Computed properties of AlSb3Nb4O16 (P1)

AlSb3Nb4O16 was derived from BiNbO4 (P-1) by replacing 75% of the Bi by Sb in an ordered pattern, then replacing Bi by Al.

How was it computed?
r2SCAN: meta-GGA DFT, gave the structure
MACE-MPA-0: machine-learned potential, relaxed for itself

Computing times, on virtual CPUs of a shared AMD EPYC server
Method | k-points | One run
r2SCAN | 4×3×3 | 2.6 min on 1 CPU
r2SCAN+D3(BJ) | 4×3×3 | 98 s on 1 CPU
HSE06 | 3×2×2 | 95 s on 2 CPUs
r2SCAN50+SOC | 3×2×2 | 6 min on 16 CPUs
MACE-MPA-0 | n/a | under 1 s on 1 CPU
One run is the wall time to compute the 24-atom cell from scratch, at fixed geometry with those k-points, plus any analysis of its bands, orbitals and charges, which differs between methods. Semilocal runs correct the energies, forces and stresses of HSE06 and r2SCAN50+SOC for a coarse k-mesh, and a single run's time leaves them out.

Spin-orbit coupling is left out of the properties listed below, though the crystal holds Sb.

What does the calculation predict?
Property | r2SCAN | MACE-MPA-0
Band gap (eV) | 2.35 | n/a
Formation energy (eV/atom) | −2.407 | −2.340
Volume per atom (Å³) | 14.02 | 15.45
Mean static permittivity | 24.8 | n/a

In r2SCAN the valence edge is mainly O p and Sb s; the conduction edge is mainly Nb d.

What is known of its stability?
At 0 K, r2SCAN finds no imaginary vibration at the zone centre.

Where are the atoms?
The crystal is triclinic (P1). Its primitive cell in extended XYZ format, in Å:
24
Lattice="5.311 -0.2454 0.3289 0.0261 7.5507 0.192 0.4123 1.9177 8.4666" pbc="T T T"
O 0.508 7.574 5.843
O 4.847 1.05 3.148
O 0.845 4.83 6.151
O 0.246 3.92 2.417
O 5.234 6.432 2.28
O 5.34 2.129 7.304
O 1.535 6.841 8.252
O 4.162 2.28 0.703
O 2.744 6.336 4.264
O 3.656 3.239 4.74
O 2.821 4.188 2.106
O 3.575 5.639 6.871
O 2.783 3.041 7.285
O 2.505 6.857 1.637
O 2.45 1.35 2.931
O 3.02 8.199 6.29
Nb 1.305 5.233 1.534
Nb 4.439 3.953 7.413
Nb 1.993 6.34 5.951
Nb 3.865 2.856 2.97
Sb 1.074 0.949 1.489
Sb 4.522 7.827 7.599
Sb 1.875 2.346 5.659
Al 3.647 7.267 3.012